Relaxed structures: ScO2

Films of ScO2 with (010) faces were cut to different thicknesses. Each has the bulk's composition, and bare surfaces. The in-plane lattice was held at the bulk's, and all atoms relaxed.

The (010) surface of ScO2 (C2/m), 5.0 Å film, relaxed in HSE06:
18
Lattice="5.7417 0.0047 0 -0.6592 6.5194 0 0 0 16.355" pbc="T T F"
O 2.675 0.699 6.464
O 2.408 5.825 6.464
Sc 4.322 2.139 6.625
O 0.592 2.39 6.556
O 4.49 4.134 6.556
Sc 0.76 4.385 6.625
O 4.859 0.946 8.177
Sc 1.271 1.164 8.177
O 2.867 2.635 8.177
O 2.216 3.889 8.177
Sc 3.812 5.36 8.177
O 0.224 5.578 8.177
Sc 4.322 2.139 9.729
Sc 0.76 4.385 9.729
O 0.592 2.39 9.799
O 4.49 4.134 9.799
O 2.675 0.699 9.891
O 2.408 5.825 9.891

The (010) surface of ScO2 (C2/m), 5.0 Å film, relaxed in PBEsol:
18
Lattice="5.7017 0.0001 0 -0.6597 6.5139 0 0 0 16.355" pbc="T T F"
O 2.635 0.699 6.469
O 2.407 5.815 6.469
Sc 4.284 2.133 6.624
O 0.598 2.39 6.559
O 4.444 4.124 6.559
Sc 0.758 4.381 6.624
O 4.818 0.94 8.177
Sc 1.254 1.159 8.177
O 2.848 2.617 8.177
O 2.194 3.897 8.177
Sc 3.788 5.355 8.177
O 0.224 5.574 8.177
Sc 4.284 2.133 9.731
Sc 0.758 4.381 9.731
O 0.598 2.39 9.796
O 4.444 4.124 9.796
O 2.635 0.699 9.886
O 2.407 5.815 9.886

The (010) surface of ScO2 (C2/m), 5.0 Å film, relaxed in r2SCAN:
18
Lattice="5.7455 0.0006 0 -0.6642 6.5353 0 0 0 16.355" pbc="T T F"
O 2.654 0.702 6.463
O 2.427 5.834 6.463
Sc 4.318 2.139 6.618
O 0.597 2.398 6.553
O 4.484 4.138 6.553
Sc 0.763 4.396 6.618
O 4.855 0.944 8.177
Sc 1.266 1.163 8.177
O 2.87 2.629 8.177
O 2.211 3.907 8.177
Sc 3.815 5.373 8.177
O 0.226 5.591 8.177
Sc 4.318 2.139 9.737
Sc 0.763 4.396 9.737
O 0.597 2.398 9.802
O 4.484 4.138 9.802
O 2.654 0.702 9.892
O 2.427 5.834 9.892

The (010) surface of ScO2 (C2/m), 5.0 Å film, relaxed in r2SCAN+D3(BJ):
18
Lattice="5.726 -0.0008 0 -0.6635 6.5215 0 0 0 16.355" pbc="T T F"
O 2.638 0.699 6.457
O 2.424 5.822 6.457
Sc 4.3 2.133 6.615
O 0.597 2.391 6.55
O 4.466 4.13 6.55
Sc 0.763 4.388 6.615
O 4.835 0.941 8.177
Sc 1.26 1.16 8.177
O 2.862 2.622 8.177
O 2.2 3.898 8.177
Sc 3.802 5.361 8.177
O 0.228 5.579 8.177
Sc 4.3 2.133 9.74
Sc 0.763 4.388 9.74
O 0.597 2.391 9.805
O 4.466 4.13 9.805
O 2.638 0.699 9.898
O 2.424 5.822 9.898

The (010) surface of ScO2 (C2/m), 6.7 Å film, relaxed in HSE06:
24
Lattice="5.7417 0.0047 0 -0.6592 6.5194 0 0 0 18.0325" pbc="T T F"
O 2.659 0.694 6.419
O 2.423 5.83 6.419
O 0.571 2.378 6.544
O 4.511 4.146 6.544
Sc 4.285 2.141 6.697
Sc 0.797 4.383 6.697
Sc 1.213 1.156 8.04
Sc 3.869 5.369 8.04
O 4.824 0.934 8.195
O 2.856 2.627 8.23
O 2.227 3.897 8.23
O 0.258 5.59 8.195
O 2.557 0.638 9.802
O 0.588 2.33 9.837
O 4.495 4.194 9.837
O 2.526 5.886 9.802
Sc 4.199 2.109 9.993
Sc 0.884 4.415 9.993
Sc 1.127 1.124 11.336
Sc 3.956 5.401 11.336
O 4.841 0.887 11.488
O 0.242 5.637 11.488
O 2.753 2.57 11.614
O 2.33 3.954 11.614

The (010) surface of ScO2 (C2/m), 6.7 Å film, relaxed in PBEsol:
24
Lattice="5.7017 0.0001 0 -0.6597 6.5139 0 0 0 18.0325" pbc="T T F"
O 2.618 0.694 6.421
O 2.424 5.82 6.421
O 0.577 2.379 6.548
O 4.464 4.135 6.548
Sc 4.247 2.132 6.694
Sc 0.795 4.382 6.694
Sc 1.199 1.153 8.048
Sc 3.843 5.361 8.048
O 4.782 0.929 8.199
O 2.839 2.612 8.237
O 2.203 3.902 8.237
O 0.26 5.585 8.199
O 2.533 0.645 9.796
O 0.589 2.328 9.834
O 4.453 4.186 9.834
O 2.509 5.869 9.796
Sc 4.173 2.105 9.984
Sc 0.869 4.409 9.984
Sc 1.125 1.125 11.338
Sc 3.917 5.389 11.338
O 4.794 0.878 11.485
O 0.248 5.636 11.485
O 2.754 2.563 11.611
O 2.288 3.951 11.611

The (010) surface of ScO2 (C2/m), 6.7 Å film, relaxed in r2SCAN:
24
Lattice="5.7455 0.0006 0 -0.6642 6.5353 0 0 0 18.0325" pbc="T T F"
O 2.64 0.698 6.414
O 2.441 5.838 6.414
O 0.577 2.387 6.54
O 4.504 4.149 6.54
Sc 4.282 2.139 6.686
Sc 0.8 4.397 6.686
Sc 1.211 1.157 8.043
Sc 3.87 5.379 8.043
O 4.822 0.933 8.194
O 2.861 2.622 8.231
O 2.22 3.914 8.231
O 0.259 5.603 8.194
O 2.552 0.646 9.801
O 0.591 2.335 9.838
O 4.49 4.201 9.838
O 2.529 5.89 9.801
Sc 4.202 2.111 9.989
Sc 0.879 4.425 9.989
Sc 1.132 1.129 11.346
Sc 3.949 5.407 11.346
O 4.836 0.882 11.492
O 0.245 5.654 11.492
O 2.774 2.571 11.618
O 2.308 3.965 11.618

The (010) surface of ScO2 (C2/m), 6.7 Å film, relaxed in r2SCAN+D3(BJ):
24
Lattice="5.726 -0.0008 0 -0.6635 6.5215 0 0 0 18.0325" pbc="T T F"
O 2.625 0.695 6.41
O 2.438 5.826 6.41
O 0.578 2.381 6.538
O 4.485 4.14 6.538
Sc 4.264 2.133 6.683
Sc 0.798 4.388 6.683
Sc 1.206 1.154 8.045
Sc 3.856 5.366 8.045
O 4.803 0.93 8.195
O 2.853 2.616 8.233
O 2.209 3.904 8.233
O 0.259 5.59 8.195
O 2.541 0.644 9.8
O 0.591 2.33 9.838
O 4.471 4.191 9.838
O 2.521 5.877 9.8
Sc 4.188 2.106 9.987
Sc 0.875 4.415 9.987
Sc 1.13 1.127 11.349
Sc 3.932 5.393 11.349
O 4.817 0.879 11.495
O 0.246 5.642 11.495
O 2.77 2.565 11.622
O 2.293 3.955 11.622

The (010) surface of ScO2 (C2/m), 8.4 Å film, relaxed in HSE06:
30
Lattice="5.7417 0.0047 0 -0.6592 6.5194 0 0 0 19.7099" pbc="T T F"
O 2.662 0.695 6.434
O 2.421 5.829 6.434
O 0.578 2.382 6.549
O 4.504 4.142 6.549
Sc 4.296 2.14 6.657
Sc 0.786 4.384 6.657
Sc 1.231 1.164 8.097
Sc 3.852 5.36 8.097
O 4.834 0.94 8.18
O 2.863 2.631 8.194
O 2.22 3.893 8.194
O 0.248 5.584 8.18
O 2.559 0.645 9.855
Sc 4.275 2.103 9.855
O 0.618 2.336 9.855
O 4.464 4.188 9.855
Sc 0.807 4.421 9.855
O 2.523 5.879 9.855
O 4.834 0.94 11.53
O 2.863 2.631 11.516
O 2.22 3.893 11.516
O 0.248 5.584 11.53
Sc 1.231 1.164 11.613
Sc 3.852 5.36 11.613
Sc 4.296 2.14 13.053
Sc 0.786 4.384 13.053
O 0.578 2.382 13.161
O 4.504 4.142 13.161
O 2.662 0.695 13.276
O 2.421 5.829 13.276

The (010) surface of ScO2 (C2/m), 8.4 Å film, relaxed in PBEsol:
30
Lattice="5.7017 0.0001 0 -0.6597 6.5139 0 0 0 19.7099" pbc="T T F"
O 2.621 0.694 6.44
O 2.421 5.82 6.44
O 0.584 2.383 6.555
O 4.458 4.131 6.555
Sc 4.259 2.132 6.657
Sc 0.783 4.382 6.657
Sc 1.217 1.159 8.105
Sc 3.825 5.355 8.105
O 4.793 0.933 8.184
O 2.845 2.616 8.202
O 2.197 3.898 8.202
O 0.249 5.581 8.184
O 2.534 0.65 9.855
Sc 4.243 2.102 9.855
O 0.621 2.334 9.855
O 4.421 4.18 9.855
Sc 0.799 4.412 9.855
O 2.508 5.864 9.855
O 4.793 0.933 11.526
O 2.845 2.616 11.508
O 2.197 3.898 11.508
O 0.249 5.581 11.526
Sc 1.217 1.159 11.605
Sc 3.825 5.355 11.605
Sc 4.259 2.132 13.053
Sc 0.783 4.382 13.053
O 0.584 2.383 13.155
O 4.458 4.131 13.155
O 2.621 0.694 13.269
O 2.421 5.82 13.269

The (010) surface of ScO2 (C2/m), 8.4 Å film, relaxed in r2SCAN:
30
Lattice="5.7455 0.0006 0 -0.6642 6.5353 0 0 0 19.7099" pbc="T T F"
O 2.642 0.698 6.429
O 2.439 5.838 6.429
O 0.584 2.39 6.544
O 4.498 4.145 6.544
Sc 4.293 2.139 6.646
Sc 0.789 4.397 6.646
Sc 1.228 1.164 8.097
Sc 3.853 5.371 8.097
O 4.831 0.937 8.177
O 2.867 2.626 8.194
O 2.214 3.91 8.194
O 0.25 5.599 8.177
O 2.554 0.652 9.855
Sc 4.274 2.107 9.855
O 0.62 2.342 9.855
O 4.461 4.194 9.855
Sc 0.807 4.429 9.855
O 2.528 5.884 9.855
O 4.831 0.937 11.533
O 2.867 2.626 11.516
O 2.214 3.91 11.516
O 0.25 5.599 11.533
Sc 1.228 1.164 11.613
Sc 3.853 5.371 11.613
Sc 4.293 2.139 13.064
Sc 0.789 4.397 13.064
O 0.584 2.39 13.166
O 4.498 4.145 13.166
O 2.642 0.698 13.281
O 2.439 5.838 13.281

The (010) surface of ScO2 (C2/m), 8.4 Å film, relaxed in r2SCAN+D3(BJ):
30
Lattice="5.726 -0.0008 0 -0.6635 6.5215 0 0 0 19.7099" pbc="T T F"
O 2.627 0.695 6.427
O 2.436 5.825 6.427
O 0.584 2.384 6.544
O 4.479 4.136 6.544
Sc 4.275 2.132 6.645
Sc 0.787 4.389 6.645
Sc 1.223 1.161 8.101
Sc 3.839 5.36 8.101
O 4.812 0.934 8.179
O 2.859 2.62 8.197
O 2.204 3.901 8.197
O 0.25 5.587 8.179
O 2.542 0.65 9.855
Sc 4.258 2.101 9.855
O 0.619 2.336 9.855
O 4.443 4.185 9.855
Sc 0.805 4.42 9.855
O 2.52 5.871 9.855
O 4.812 0.934 11.531
O 2.859 2.62 11.512
O 2.204 3.901 11.512
O 0.25 5.587 11.531
Sc 1.223 1.161 11.609
Sc 3.839 5.36 11.609
Sc 4.275 2.132 13.064
Sc 0.787 4.389 13.064
O 0.584 2.384 13.166
O 4.479 4.136 13.166
O 2.627 0.695 13.283
O 2.436 5.825 13.283

The (010) surface of ScO2 (C2/m), 10.1 Å film, relaxed in HSE06:
36
Lattice="5.7417 0.0047 0 -0.6592 6.5194 0 0 0 21.3874" pbc="T T F"
O 2.662 0.695 6.425
O 2.421 5.829 6.425
O 0.576 2.38 6.545
O 4.507 4.144 6.545
Sc 4.293 2.141 6.672
Sc 0.79 4.383 6.672
Sc 1.226 1.159 8.07
Sc 3.856 5.365 8.07
O 4.831 0.939 8.187
O 2.861 2.63 8.207
O 2.222 3.894 8.207
O 0.251 5.585 8.187
O 2.555 0.641 9.824
O 0.607 2.332 9.844
O 4.476 4.192 9.844
O 2.527 5.883 9.824
Sc 4.248 2.1 9.908
Sc 0.835 4.424 9.908
O 4.805 0.932 11.544
Sc 1.164 1.164 11.48
Sc 3.918 5.36 11.48
O 0.277 5.592 11.544
O 2.857 2.623 11.564
O 2.226 3.901 11.564
O 2.552 0.635 13.18
O 0.581 2.326 13.2
O 4.502 4.198 13.2
O 2.531 5.889 13.18
Sc 4.186 2.105 13.317
Sc 0.897 4.419 13.317
Sc 1.12 1.123 14.715
Sc 3.963 5.401 14.715
O 4.837 0.884 14.843
O 0.246 5.64 14.843
O 2.75 2.569 14.963
O 2.332 3.955 14.963

The (010) surface of ScO2 (C2/m), 10.1 Å film, relaxed in PBEsol:
36
Lattice="5.7017 0.0001 0 -0.6597 6.5139 0 0 0 21.3874" pbc="T T F"
O 2.621 0.694 6.433
O 2.421 5.819 6.433
O 0.582 2.381 6.553
O 4.46 4.133 6.553
Sc 4.255 2.133 6.674
Sc 0.787 4.381 6.674
Sc 1.212 1.155 8.081
Sc 3.83 5.359 8.081
O 4.79 0.933 8.194
O 2.843 2.615 8.218
O 2.199 3.899 8.218
O 0.252 5.581 8.194
O 2.53 0.646 9.825
O 0.609 2.332 9.845
O 4.433 4.182 9.845
O 2.512 5.868 9.825
Sc 4.217 2.099 9.908
Sc 0.825 4.415 9.908
O 4.763 0.925 11.543
Sc 1.154 1.158 11.48
Sc 3.888 5.356 11.48
O 0.279 5.589 11.543
O 2.841 2.611 11.563
O 2.2 3.903 11.563
O 2.529 0.642 13.17
O 0.582 2.324 13.194
O 4.46 4.19 13.194
O 2.513 5.872 13.17
Sc 4.16 2.102 13.307
Sc 0.882 4.412 13.307
Sc 1.117 1.124 14.713
Sc 3.925 5.39 14.713
O 4.79 0.876 14.835
O 0.252 5.638 14.835
O 2.751 2.563 14.955
O 2.291 3.951 14.955

The (010) surface of ScO2 (C2/m), 10.1 Å film, relaxed in r2SCAN:
36
Lattice="5.7455 0.0006 0 -0.6642 6.5353 0 0 0 21.3874" pbc="T T F"
O 2.642 0.698 6.418
O 2.439 5.838 6.418
O 0.581 2.389 6.538
O 4.5 4.147 6.538
Sc 4.289 2.14 6.66
Sc 0.792 4.396 6.66
Sc 1.223 1.161 8.07
Sc 3.858 5.375 8.07
O 4.829 0.937 8.183
O 2.865 2.625 8.207
O 2.216 3.911 8.207
O 0.253 5.599 8.183
O 2.55 0.648 9.823
O 0.609 2.339 9.842
O 4.472 4.197 9.842
O 2.531 5.887 9.823
Sc 4.249 2.103 9.905
Sc 0.833 4.433 9.905
O 4.804 0.929 11.545
Sc 1.165 1.165 11.482
Sc 3.916 5.371 11.482
O 0.277 5.606 11.545
O 2.863 2.62 11.565
O 2.218 3.916 11.565
O 2.548 0.643 13.181
O 0.585 2.332 13.204
O 4.497 4.204 13.204
O 2.533 5.893 13.181
Sc 4.19 2.108 13.318
Sc 0.891 4.428 13.318
Sc 1.125 1.129 14.728
Sc 3.957 5.407 14.728
O 4.832 0.88 14.849
O 0.249 5.656 14.849
O 2.771 2.57 14.969
O 2.31 3.966 14.969

The (010) surface of ScO2 (C2/m), 10.1 Å film, relaxed in r2SCAN+D3(BJ):
36
Lattice="5.726 -0.0008 0 -0.6635 6.5215 0 0 0 21.3874" pbc="T T F"
O 2.627 0.695 6.419
O 2.436 5.826 6.419
O 0.581 2.383 6.541
O 4.481 4.138 6.541
Sc 4.271 2.133 6.662
Sc 0.791 4.388 6.662
Sc 1.218 1.158 8.076
Sc 3.844 5.363 8.076
O 4.81 0.933 8.187
O 2.857 2.619 8.212
O 2.206 3.902 8.212
O 0.253 5.588 8.187
O 2.54 0.646 9.825
O 0.608 2.334 9.843
O 4.454 4.187 9.843
O 2.523 5.875 9.825
Sc 4.233 2.098 9.906
Sc 0.83 4.423 9.906
O 4.786 0.926 11.545
Sc 1.161 1.162 11.481
Sc 3.901 5.359 11.481
O 0.277 5.594 11.545
O 2.854 2.614 11.563
O 2.208 3.907 11.563
O 2.538 0.641 13.175
O 0.584 2.327 13.2
O 4.478 4.194 13.2
O 2.525 5.88 13.175
Sc 4.176 2.102 13.312
Sc 0.887 4.418 13.312
Sc 1.123 1.127 14.726
Sc 3.94 5.394 14.726
O 4.813 0.877 14.847
O 0.25 5.644 14.847
O 2.768 2.565 14.968
O 2.295 3.956 14.968
